Relaxed structures: BaFBr

In BaFBr, every Ba atom was replaced by Sr or Pb. Each began in the structure of BaFBr, and the atoms and the lattice relaxed within its symmetry.

BaFBr (P4/nmm), relaxed in PBEsol (VASP):
{"group": "P4/nmm", "origin": 2, "cell": {"a": 4.455, "c": 7.381}, "sites": [["Ba", "2c", 0.25, 0.25, 0.8079], ["Br", "2c", 0.25, 0.25, 0.3519], ["F", "2a", 0.25, 0.75, 0]]}

BaFBr (P4/nmm), relaxed in PBE (ABINIT):
{"group": "P4/nmm", "origin": 2, "cell": {"a": 4.562, "c": 7.617}, "sites": [["Ba", "2c", 0.25, 0.25, 0.8088], ["Br", "2c", 0.25, 0.25, 0.3518], ["F", "2a", 0.25, 0.75, 0]]}

SrFBr (P4/nmm), relaxed in PBEsol (VASP):
{"group": "P4/nmm", "origin": 2, "cell": {"a": 4.185, "c": 7.287}, "sites": [["Br", "2c", 0.25, 0.25, 0.3541], ["F", "2a", 0.25, 0.75, 0], ["Sr", "2c", 0.25, 0.25, 0.8135]]}

PbFBr (P4/nmm), relaxed in PBEsol (VASP):
{"group": "P4/nmm", "origin": 2, "cell": {"a": 4.145, "c": 7.54}, "sites": [["Br", "2c", 0.25, 0.25, 0.3532], ["F", "2a", 0.25, 0.75, 0], ["Pb", "2c", 0.25, 0.25, 0.8055]]}

PbFBr (P4/nmm), relaxed in PBE (ABINIT) (doubtful: it relaxed to a cell whose proportions differ from the given one's by over 8%):
{"group": "P4/nmm", "origin": 2, "cell": {"a": 4.146, "c": 8.545}, "sites": [["Br", "2c", 0.25, 0.25, 0.3328], ["F", "2a", 0.25, 0.75, 0], ["Pb", "2c", 0.25, 0.25, 0.8224]]}

PbFBr (P4/nmm), held on the lattice of BaFBr, relaxed in PBEsol (VASP):
{"group": "P4/nmm", "origin": 2, "cell": {"a": 4.455, "c": 7.382}, "sites": [["Br", "2c", 0.25, 0.25, 0.3403], ["F", "2a", 0.25, 0.75, 0], ["Pb", "2c", 0.25, 0.25, 0.8162]]}

PbFBr (P4/nmm), held on the lattice of BaFBr, relaxed in PBE (ABINIT):
{"group": "P4/nmm", "origin": 2, "cell": {"a": 4.562, "c": 7.618}, "sites": [["Br", "2c", 0.25, 0.25, 0.3299], ["F", "2a", 0.25, 0.75, 0], ["Pb", "2c", 0.25, 0.25, 0.8244]]}
